Relaxed structures: CuTiO3

In CuTiO3, every Cu atom was replaced by Co, Ni or Cd. Each began in the structure of CuTiO3, and the atoms and the lattice relaxed within its symmetry.

CuTiO3 (P-1), spin-polarized, relaxed in PBEsol (VASP):
{"group": "P-1", "cell": {"a": 4.877, "b": 5.104, "c": 5.221, "alpha": 65.88, "beta": 87.89, "gamma": 63.63}, "sites": [["Cu", "2i", 0.1483, 0.209, 0.45], ["O", "2i", 0.0437, 0.006, 0.2492], ["O", "2i", 0.3109, 0.2379, 0.763], ["O", "2i", 0.3855, 0.3798, 0.2051], ["Ti", "2i", 0.3521, 0.7929, 0.0516]]}

CoTiO3 (R-3), spin-polarized, not the ground state, relaxed in PBEsol (VASP):
{"group": "R-3", "cell": {"a": 5.018, "c": 13.658}, "sites": [["Co", "6c", 0, 0, 0.3534], ["O", "18f", 0.0117, 0.3118, 0.7525], ["Ti", "6c", 0, 0, 0.1445]]}

NiTiO3 (R-3), spin-polarized, relaxed in PBEsol (VASP):
{"group": "R-3", "cell": {"a": 4.999, "c": 13.581}, "sites": [["Ni", "6c", 0, 0, 0.1523], ["O", "18f", 0.0091, 0.3126, 0.252], ["Ti", "6c", 0, 0, 0.3571]]}

CdTiO3 (R-3), relaxed in PBEsol (VASP):
{"group": "R-3", "cell": {"a": 5.242, "c": 14.847}, "sites": [["Cd", "6c", 0, 0, 0.3634], ["O", "18f", 0.012, 0.3902, 0.426], ["Ti", "6c", 0, 0, 0.1498]]}

CdTiO3 (P-1), held on the lattice of CuTiO3, relaxed in PBEsol (VASP):
{"group": "P-1", "cell": {"a": 4.877, "b": 5.104, "c": 5.221, "alpha": 65.87, "beta": 87.89, "gamma": 63.62}, "sites": [["Cd", "2i", 0.1028, 0.2743, 0.3838], ["O", "2i", 0.0538, 0.9703, 0.2382], ["O", "2i", 0.3039, 0.2415, 0.7965], ["O", "2i", 0.482, 0.3481, 0.2509], ["Ti", "2i", 0.349, 0.7939, 0.0411]]}
